Zn4SnGeSi2As8 (P1)

Zn4SnGeSi2As8 was built from Hg2GeSiAs4 (I-4) by rearranging the Si and Hg atoms into a pattern of space group P1, then replacing Hg by Zn, then replacing 50% of the Ge by Sn in an ordered pattern.

How was it computed?
r2SCAN: meta-GGA DFT (VASP), gave the structure
PBEsol: plane-wave DFT (VASP), relaxed for itself
PET-OMat-S: machine-learned potential, relaxed for itself

Computing times, on virtual CPUs of a shared Intel Xeon server
Method | k-points | One run
r2SCAN (VASP) | 5×5×4 | not given
r2SCAN (GPAW) | 5×5×4 | 20 min on 8 CPUs
PBEsol (VASP) | 5×5×4 | not given
MS1 (VASP) | 5×5×4 | not given
HSE06 (VASP) | 6×6×4 | not given
PET-OMat-S | n/a | under 1 s on 1 CPU
One run is the wall time to compute the 16-atom cell from scratch, at fixed geometry with those k-points, plus any analysis of its bands, orbitals and charges, which differs between methods. HSE06 (VASP) takes its exact exchange from every second k-point along each axis.

The density of states is a broadened average over interpolated bands, and can be 20% or more from the value at the Fermi level itself.

Where are the atoms?
The crystal is triclinic (P1). Its primitive cell in fractional coordinates:
a, b, c = 6.944, 6.937, 8.049 Å; α, β, γ = 90.03°, 89.99°, 70.61°
Si 0.4897 0.0066 0.2531
Si 0.992 0.0081 0.0006
Zn 0.0063 0.4944 0.7468
Zn 0.5081 0.4936 0.5001
Zn 0.9985 0.483 0.2541
Zn 0.5044 0.0144 0.744
Sn 0.4992 0.4819 0.9981
Ge 0.9999 0.0196 0.5024
As 0.3669 0.8908 0.0035
As 0.872 0.386 0.5031
As 0.8671 0.8713 0.2468
As 0.3666 0.3767 0.7333
As 0.382 0.8712 0.4944
As 0.8956 0.3669 0.9983
As 0.3685 0.3632 0.2657
As 0.8833 0.8722 0.7558

What is known of its stability?
At 0 K, PET-OMat-S finds no imaginary vibration at the zone centre. Its r2SCAN energy of mixing from Zn2GeSiAs4 and Zn2SnSiAs4 in the P1 structure is +12 meV/atom.

What does the calculation predict?
Property | r2SCAN | PBEsol | PET-OMat-S
Formation energy (eV/atom) | −0.204 | −0.098 | −0.130
Volume per atom (Å³) | 22.86 | 22.71 | 23.78
Bulk modulus (GPa) | n/a | n/a | 57
Density of states within 0.4 eV of E_F (states/eV per atom) | 0.08 | 0.12 | n/a

It has no band gap in r2SCAN.